Relaxed structures: In2Al6As7Sb

In In2Al6As7Sb, one Al atom in 18 (site 1 of 6) was replaced by Si or Ge. All runs used one cell of 48 atoms, in which the atoms and the lattice relaxed.

In2Al6As7Sb (P3m1), relaxed in LC-ωPBE:
{"group": "P3m1", "cell": {"a": 4.06, "c": 26.856}, "sites": [["Al", "1a", 0, 0, 0.1192], ["Al", "1a", 0, 0, 0.6397], ["Al", "1a", 0, 0, 0.8793], ["Al", "1c", "2/3", "1/3", 0.2392], ["Al", "1c", "2/3", "1/3", 0.7593], ["Al", "1c", "2/3", "1/3", 0.9992], ["As", "1a", 0, 0, 0.0281], ["As", "1a", 0, 0, 0.2679], ["As", "1a", 0, 0, 0.7882], ["As", "1c", "2/3", "1/3", 0.1481], ["As", "1c", "2/3", "1/3", 0.4006], ["As", "1c", "2/3", "1/3", 0.6682], ["As", "1c", "2/3", "1/3", 0.9082], ["In", "1a", 0, 0, 0.3645], ["In", "1c", "2/3", "1/3", 0.496], ["Sb", "1a", 0, 0, 0.5423]]}

In2Al6As7Sb (P3m1), relaxed in HSE06:
{"group": "P3m1", "cell": {"a": 4.115, "c": 27.232}, "sites": [["Al", "1a", 0, 0, 0.1187], ["Al", "1a", 0, 0, 0.6405], ["Al", "1a", 0, 0, 0.8794], ["Al", "1c", "2/3", "1/3", 0.2383], ["Al", "1c", "2/3", "1/3", 0.7598], ["Al", "1c", "2/3", "1/3", 0.999], ["As", "1a", 0, 0, 0.0278], ["As", "1a", 0, 0, 0.2668], ["As", "1a", 0, 0, 0.7886], ["As", "1c", "2/3", "1/3", 0.1475], ["As", "1c", "2/3", "1/3", 0.4007], ["As", "1c", "2/3", "1/3", 0.6689], ["As", "1c", "2/3", "1/3", 0.9082], ["In", "1a", 0, 0, 0.3639], ["In", "1c", "2/3", "1/3", 0.4965], ["Sb", "1a", 0, 0, 0.5434]]}

Si substituting for Al (site 1 of 6) in In2Al6As7Sb (P3m1), 1 in 18, spin-polarized, relaxed in r2SCAN:
{"group": "P31m", "cell": {"a": 7.132, "c": 27.138}, "sites": [["Al", "1a", 0, 0, 0.2373], ["Al", "1a", 0, 0, 0.7604], ["Al", "2b", "1/3", "2/3", 0.2372], ["Al", "2b", "1/3", "2/3", 0.7612], ["Al", "2b", "1/3", "2/3", 0.9985], ["Al", "3c", 0, 0.3332, 0.1178], ["Al", "3c", 0, 0.3337, 0.6413], ["Al", "3c", 0, 0.334, 0.8808], ["As", "1a", 0, 0, 0.1461], ["As", "1a", 0, 0, 0.4003], ["As", "1a", 0, 0, 0.6694], ["As", "1a", 0, 0, 0.9109], ["As", "2b", "1/3", "2/3", 0.146], ["As", "2b", "1/3", "2/3", 0.4002], ["As", "2b", "1/3", "2/3", 0.6699], ["As", "2b", "1/3", "2/3", 0.9083], ["As", "3c", 0, 0.3319, 0.7898], ["As", "3c", 0, 0.3334, 0.2657], ["As", "3c", 0, 0.3344, 0.0267], ["In", "1a", 0, 0, 0.4965], ["In", "2b", "1/3", "2/3", 0.4963], ["In", "3c", 0, 0.3332, 0.3632], ["Sb", "3c", 0, 0.3336, 0.5438], ["Si", "1a", 0, 0, 0.0009]]}

Si substituting for Al (site 1 of 6) in In2Al6As7Sb (P3m1), 1 in 18, spin-polarized, relaxed in PBEsol:
{"group": "P31m", "cell": {"a": 7.118, "c": 27.067}, "sites": [["Al", "1a", 0, 0, 0.2391], ["Al", "1a", 0, 0, 0.7631], ["Al", "2b", "1/3", "2/3", 0.0013], ["Al", "2b", "1/3", "2/3", 0.238], ["Al", "2b", "1/3", "2/3", 0.7633], ["Al", "3c", 0, 0.3332, 0.8824], ["Al", "3c", 0, 0.3335, 0.1185], ["Al", "3c", 0, 0.3339, 0.3578], ["As", "1a", 0, 0, 0.0888], ["As", "1a", 0, 0, 0.3305], ["As", "1a", 0, 0, 0.6], ["As", "1a", 0, 0, 0.8542], ["As", "2b", "1/3", "2/3", 0.0918], ["As", "2b", "1/3", "2/3", 0.3297], ["As", "2b", "1/3", "2/3", 0.6003], ["As", "2b", "1/3", "2/3", 0.8545], ["As", "3c", 0, 0.3316, 0.2099], ["As", "3c", 0, 0.3333, 0.9736], ["As", "3c", 0, 0.3335, 0.7347], ["In", "1a", 0, 0, 0.5041], ["In", "2b", "1/3", "2/3", 0.5044], ["In", "3c", 0, 0.3331, 0.6374], ["Sb", "3c", 0, 0.3338, 0.456], ["Si", "1a", 0, 0, 0.9988]]}

Ge substituting for Al (site 1 of 6) in In2Al6As7Sb (P3m1), 1 in 18, relaxed in r2SCAN:
{"group": "P31m", "cell": {"a": 7.134, "c": 27.241}, "sites": [["Al", "1a", 0, 0, 0.2393], ["Al", "1a", 0, 0, 0.7635], ["Al", "2b", "1/3", "2/3", 0.0015], ["Al", "2b", "1/3", "2/3", 0.2393], ["Al", "2b", "1/3", "2/3", 0.7621], ["Al", "3c", 0, 0.3334, 0.3585], ["Al", "3c", 0, 0.3334, 0.1199], ["Al", "3c", 0, 0.3368, 0.8817], ["As", "1a", 0, 0, 0.0919], ["As", "1a", 0, 0, 0.3306], ["As", "1a", 0, 0, 0.5995], ["As", "1a", 0, 0, 0.8544], ["As", "2b", "1/3", "2/3", 0.0921], ["As", "2b", "1/3", "2/3", 0.3305], ["As", "2b", "1/3", "2/3", 0.6], ["As", "2b", "1/3", "2/3", 0.8524], ["As", "3c", 0, 0.3325, 0.7339], ["As", "3c", 0, 0.3331, 0.211], ["As", "3c", 0, 0.3506, 0.9718], ["Ge", "1a", 0, 0, 0.9979], ["In", "1a", 0, 0, 0.504], ["In", "2b", "1/3", "2/3", 0.5046], ["In", "3c", 0, 0.3325, 0.6371], ["Sb", "3c", 0, 0.3339, 0.4562]]}

Ge substituting for Al (site 1 of 6) in In2Al6As7Sb (P3m1), 1 in 18, relaxed in PBEsol:
{"group": "P31m", "cell": {"a": 7.122, "c": 27.144}, "sites": [["Al", "1a", 0, 0, 0.2392], ["Al", "1a", 0, 0, 0.7634], ["Al", "2b", "1/3", "2/3", 0.0015], ["Al", "2b", "1/3", "2/3", 0.2391], ["Al", "2b", "1/3", "2/3", 0.762], ["Al", "3c", 0, 0.3332, 0.1197], ["Al", "3c", 0, 0.3334, 0.3584], ["Al", "3c", 0, 0.3364, 0.8816], ["As", "1a", 0, 0, 0.0916], ["As", "1a", 0, 0, 0.3307], ["As", "1a", 0, 0, 0.5995], ["As", "1a", 0, 0, 0.8545], ["As", "2b", "1/3", "2/3", 0.0922], ["As", "2b", "1/3", "2/3", 0.3306], ["As", "2b", "1/3", "2/3", 0.6001], ["As", "2b", "1/3", "2/3", 0.8526], ["As", "3c", 0, 0.3325, 0.7339], ["As", "3c", 0, 0.333, 0.211], ["As", "3c", 0, 0.3483, 0.972], ["Ge", "1a", 0, 0, 0.9977], ["In", "1a", 0, 0, 0.504], ["In", "2b", "1/3", "2/3", 0.5046], ["In", "3c", 0, 0.3325, 0.6371], ["Sb", "3c", 0, 0.334, 0.4563]]}
